Relaxed structures: PbSiCSn

In PbSiCSn, every Si atom was replaced by Nb or Ta. Each began in the structure of PbSiCSn, and the atoms and the lattice relaxed within its symmetry.

PbNbCSn (R3m), unstable to distortion according to a learned potential, relaxed in rVV10:
{"group": "R3m", "cell": {"a": 3.439, "c": 27.656}, "sites": [["C", "3a", 0, 0, 0.0053], ["Nb", "3a", 0, 0, 0.3585], ["Pb", "3a", 0, 0, 0.4685], ["Sn", "3a", 0, 0, 0.9176]]}

PbTaCSn (R3m), unstable to distortion according to a learned potential, relaxed in rVV10:
{"group": "R3m", "cell": {"a": 3.426, "c": 27.748}, "sites": [["C", "3a", 0, 0, 0.005], ["Pb", "3a", 0, 0, 0.4681], ["Sn", "3a", 0, 0, 0.9176], ["Ta", "3a", 0, 0, 0.3594]]}
